Crystal record: Hg3MgSe2Te2 (R3m)

This crystal was modelled from Hg3ZnSe2Te2 (R3m; itself made from Hg2SeTe by substitution) by replacing Zn by Mg.

How was it computed?
r2SCAN: meta-GGA DFT (VASP), gave the structure
SCAN0: hybrid DFT (VASP), at the r2SCAN geometry
PBEsol: plane-wave DFT (VASP), relaxed for itself
PET-OMat-S: machine-learned potential, relaxed for itself

Computing times, on virtual CPUs of a shared Intel Xeon server
Method | k-points | One run
r2SCAN (VASP) | 6×6×6 | 5.8 min on 2 CPUs
PBEsol (VASP) | 6×6×6 | 2.3 min on 1 CPU
SCAN0 (VASP) | 3×3×3 | 2.1 min on 8 CPUs
PET-OMat-S | n/a | under 1 s on 1 CPU
One run is the wall time to compute the 8-atom cell from scratch, at fixed geometry with those k-points, plus any analysis of its bands, orbitals and charges, which differs between methods.

Spin-orbit coupling is left out of the properties listed below, though the crystal holds Hg and Te. SCAN0 is a global hybrid on the meta-GGA SCAN. SCAN0 typically makes a semiconductor's gap 0.7 eV too wide.

Where are the atoms?
The crystal is trigonal (R3m). Its primitive cell in extended XYZ format, in Å:
8
Lattice="2.2423 3.8838 0 -2.2423 3.8838 0 0 -2.5892 14.6036" pbc="T T T"
Mg 0 5.178 3.479
Se 0 0 2.875
Se 0 2.589 10.034
Te 0 0 13.704
Te 0 5.178 6.295
Hg 0 0 0.172
Hg 0 0 10.845
Hg 0 2.589 7.359

Mg has 3 Se at 2.66 and 1 Te at 2.82 Å.

What does the calculation predict?
Property | r2SCAN | SCAN0 | PBEsol | PET-OMat-S
Band gap (eV) | 0.00 | 0.74 | 0.00 | n/a
Formation energy (eV/atom) | −0.468 | n/a | −0.376 | −0.392
Volume per atom (Å³) | 31.80 | n/a | 31.14 | 32.89
Bulk modulus (GPa) | n/a | n/a | n/a | 37

It has no band gap in r2SCAN.

What is known of its stability?
At 0 K, PET-OMat-S finds no imaginary vibration in a supercell of 32 atoms.